Relaxed structures: La5P4As

In La5P4As, a fraction x of the La atoms was replaced by Sc. Every composition used one cell of 10 atoms with 5 of these sites, and the atoms and the lattice relaxed.

La5P4As (Immm), relaxed in MS0 (VASP):
{"group": "Immm", "cell": {"a": 4.304, "b": 6.089, "c": 21.523}, "sites": [["As", "2d", 0, 0.5, 0], ["La", "2a", 0, 0, 0], ["La", "4i", 0, 0, 0.1996], ["La", "4i", 0, 0, 0.3977], ["P", "4j", 0, 0.5, 0.2007], ["P", "4j", 0, 0.5, 0.3997]]}

La5P4As (Immm), relaxed in r2SCAN+D3(BJ)-ATM (our DFT code):
{"group": "Immm", "cell": {"a": 4.295, "b": 6.075, "c": 21.476}, "sites": [["As", "2d", 0, 0.5, 0], ["La", "2a", 0, 0, 0], ["La", "4i", 0, 0, 0.1997], ["La", "4i", 0, 0, 0.3977], ["P", "4j", 0, 0.5, 0.2008], ["P", "4j", 0, 0.5, 0.3997]]}

La5P4As (Immm), relaxed in HSE06 (our DFT code):
{"group": "Immm", "cell": {"a": 4.294, "b": 6.075, "c": 21.475}, "sites": [["As", "2d", 0, 0.5, 0], ["La", "2a", 0, 0, 0], ["La", "4i", 0, 0, 0.1996], ["La", "4i", 0, 0, 0.3976], ["P", "4j", 0, 0.5, 0.2009], ["P", "4j", 0, 0.5, 0.3996]]}

La3Sc2P4As (Immm), relaxed in PBEsol (our DFT code):
{"group": "Immm", "cell": {"a": 4.055, "b": 5.786, "c": 20.223}, "sites": [["As", "2d", 0, 0.5, 0], ["La", "2a", 0, 0, 0], ["La", "4i", 0, 0, 0.2025], ["P", "4j", 0, 0.5, 0.188], ["P", "4j", 0, 0.5, 0.3984], ["Sc", "4i", 0, 0, 0.4013]]}

La3Sc2P4As (Immm), relaxed in HSE06 (our DFT code):
{"group": "Immm", "cell": {"a": 4.095, "b": 5.871, "c": 20.448}, "sites": [["As", "2d", 0, 0.5, 0], ["La", "2a", 0, 0, 0], ["La", "4i", 0, 0, 0.2019], ["P", "4j", 0, 0.5, 0.1882], ["P", "4j", 0, 0.5, 0.3983], ["Sc", "4i", 0, 0, 0.4011]]}

La2Sc3P4As (Imm2), relaxed in PBEsol (our DFT code):
{"group": "Imm2", "cell": {"a": 3.947, "b": 5.65, "c": 19.709}, "sites": [["As", "2b", 0, 0.5, 0.0135], ["La", "2a", 0, 0, 0.1931], ["La", "2a", 0, 0, 0.4029], ["P", "2b", 0, 0.5, 0.2035], ["P", "2b", 0, 0.5, 0.3982], ["P", "2b", 0, 0.5, 0.587], ["P", "2b", 0, 0.5, 0.7987], ["Sc", "2a", 0, 0, 0.6067], ["Sc", "2a", 0, 0, 0.8001], ["Sc", "2a", 0, 0, 0.9963]]}

La2Sc3P4As (Imm2), relaxed in MS0 (VASP):
{"group": "Imm2", "cell": {"a": 4.004, "b": 5.747, "c": 20.006}, "sites": [["As", "2b", 0, 0.5, 0.0131], ["La", "2a", 0, 0, 0.1936], ["La", "2a", 0, 0, 0.4031], ["P", "2b", 0, 0.5, 0.2031], ["P", "2b", 0, 0.5, 0.3979], ["P", "2b", 0, 0.5, 0.5875], ["P", "2b", 0, 0.5, 0.799], ["Sc", "2a", 0, 0, 0.6063], ["Sc", "2a", 0, 0, 0.7998], ["Sc", "2a", 0, 0, 0.9965]]}

La2Sc3P4As (Imm2), relaxed in r2SCAN+D3(BJ)-ATM (our DFT code):
{"group": "Imm2", "cell": {"a": 3.983, "b": 5.711, "c": 19.916}, "sites": [["As", "2b", 0, 0.5, 0.0136], ["La", "2a", 0, 0, 0.1934], ["La", "2a", 0, 0, 0.403], ["P", "2b", 0, 0.5, 0.2033], ["P", "2b", 0, 0.5, 0.3981], ["P", "2b", 0, 0.5, 0.587], ["P", "2b", 0, 0.5, 0.7988], ["Sc", "2a", 0, 0, 0.6058], ["Sc", "2a", 0, 0, 0.8001], ["Sc", "2a", 0, 0, 0.997]]}

La2Sc3P4As (Imm2), relaxed in HSE06 (our DFT code):
{"group": "Imm2", "cell": {"a": 3.987, "b": 5.726, "c": 19.917}, "sites": [["As", "2b", 0, 0.5, 0.0136], ["La", "2a", 0, 0, 0.1933], ["La", "2a", 0, 0, 0.4029], ["P", "2b", 0, 0.5, 0.2034], ["P", "2b", 0, 0.5, 0.3979], ["P", "2b", 0, 0.5, 0.5869], ["P", "2b", 0, 0.5, 0.7988], ["Sc", "2a", 0, 0, 0.6062], ["Sc", "2a", 0, 0, 0.8002], ["Sc", "2a", 0, 0, 0.9968]]}

LaSc4P4As (Imm2), relaxed in PBEsol (our DFT code):
{"group": "Imm2", "cell": {"a": 3.829, "b": 5.489, "c": 19.225}, "sites": [["As", "2b", 0, 0.5, 0.0013], ["La", "2a", 0, 0, 0.1993], ["P", "2b", 0, 0.5, 0.2015], ["P", "2b", 0, 0.5, 0.3988], ["P", "2b", 0, 0.5, 0.5883], ["P", "2b", 0, 0.5, 0.8104], ["Sc", "2a", 0, 0, 0.4024], ["Sc", "2a", 0, 0, 0.6003], ["Sc", "2a", 0, 0, 0.8034], ["Sc", "2a", 0, 0, 0.9943]]}

LaSc4P4As (Imm2), relaxed in HSE06 (our DFT code):
{"group": "Imm2", "cell": {"a": 3.871, "b": 5.561, "c": 19.401}, "sites": [["As", "2b", 0, 0.5, 0.0015], ["La", "2a", 0, 0, 0.1993], ["P", "2b", 0, 0.5, 0.2013], ["P", "2b", 0, 0.5, 0.3985], ["P", "2b", 0, 0.5, 0.5883], ["P", "2b", 0, 0.5, 0.8106], ["Sc", "2a", 0, 0, 0.4023], ["Sc", "2a", 0, 0, 0.6003], ["Sc", "2a", 0, 0, 0.8033], ["Sc", "2a", 0, 0, 0.9946]]}

Sc5P4As (Immm), relaxed in PBEsol (our DFT code):
{"group": "Immm", "cell": {"a": 3.732, "b": 5.282, "c": 18.693}, "sites": [["As", "2d", 0, 0.5, 0], ["P", "4j", 0, 0.5, 0.2013], ["P", "4j", 0, 0.5, 0.3998], ["Sc", "2a", 0, 0, 0], ["Sc", "4i", 0, 0, 0.1995], ["Sc", "4i", 0, 0, 0.3966]]}

Sc5P4As (Immm), relaxed in MS0 (VASP):
{"group": "Immm", "cell": {"a": 3.795, "b": 5.377, "c": 19.027}, "sites": [["As", "2d", 0, 0.5, 0], ["P", "4j", 0, 0.5, 0.2011], ["P", "4j", 0, 0.5, 0.3997], ["Sc", "2a", 0, 0, 0], ["Sc", "4i", 0, 0, 0.1997], ["Sc", "4i", 0, 0, 0.397]]}

Sc5P4As (Immm), relaxed in r2SCAN+D3(BJ)-ATM (our DFT code):
{"group": "Immm", "cell": {"a": 3.764, "b": 5.328, "c": 18.845}, "sites": [["As", "2d", 0, 0.5, 0], ["P", "4j", 0, 0.5, 0.2012], ["P", "4j", 0, 0.5, 0.3997], ["Sc", "2a", 0, 0, 0], ["Sc", "4i", 0, 0, 0.1996], ["Sc", "4i", 0, 0, 0.3969]]}

Sc5P4As (Immm), relaxed in HSE06 (our DFT code):
{"group": "Immm", "cell": {"a": 3.773, "b": 5.341, "c": 18.885}, "sites": [["As", "2d", 0, 0.5, 0], ["P", "4j", 0, 0.5, 0.2013], ["P", "4j", 0, 0.5, 0.3997], ["Sc", "2a", 0, 0, 0], ["Sc", "4i", 0, 0, 0.1995], ["Sc", "4i", 0, 0, 0.3967]]}
